Crystal record: Pb3Mg2S5 (R3m)

This crystal was built from Pb3Zn2S5 (Cm; itself made from PbS by substitution) by replacing Zn by Mg.

Method
The geometry is from r2SCAN+rVV10 (VASP, 450 eV cutoff) under symmetry constraints. Single-point runs followed with the hybrid HSE06 (VASP). Values from rev-vdW-DF2 (VASP) follow a separate relaxation.

Computing times, on virtual CPUs of a shared AMD EPYC server
Method | k-points | One run
r2SCAN+rVV10 (VASP) | 7×7×7 | 4 min on 16 CPUs
rev-vdW-DF2 (VASP) | 7×7×7 | 3.3 min on 6 CPUs
HSE06 (VASP) | 4×4×4 | 9.6 min on 16 CPUs
One run is the wall time to compute the 10-atom cell from scratch, at fixed geometry with those k-points, plus any analysis of its bands, orbitals and charges, which differs between methods.

Spin-orbit coupling is left out of the properties listed below, though the crystal holds Pb. The formation energy's elemental references include the S8 molecule.

Structure
{"space_group": "R3m (No. 160, hexagonal axes)", "abc_angstrom": [4.069, 4.069, 53.497], "angles": [90, 90, 120], "sites": [["S", "3a", 0, 0, 0.4923], ["S", "3a", 0, 0, 0.0979], ["S", "3a", 0, 0, 0.3629], ["S", "3a", 0, 0, 0.6244], ["S", "3a", 0, 0, 0.23], ["Mg", "3a", 0, 0, 0.1432], ["Mg", "3a", 0, 0, 0.2754], ["Pb", "3a", 0, 0, 0.8693], ["Pb", "3a", 0, 0, 0.7373], ["Pb", "3a", 0, 0, 0.0013]]}

Properties
Property | Method and value
Band gap (eV) | r2SCAN+rVV10 gives 1.75, HSE06 gives 2.07, rev-vdW-DF2 gives 1.53
Formation energy (eV/atom) | r2SCAN+rVV10 gives −1.045, rev-vdW-DF2 gives −0.962
Volume per atom (Å³) | r2SCAN+rVV10 gives 25.57, rev-vdW-DF2 gives 25.82
Harmonic-mean electron mass (m_e) | r2SCAN+rVV10 gives 0.550
Harmonic-mean hole mass (m_e) | r2SCAN+rVV10 gives 0.93

In r2SCAN+rVV10 the gap is indirect; the valence edge is mainly S p and Pb s; the conduction edge is mainly Pb p and S p.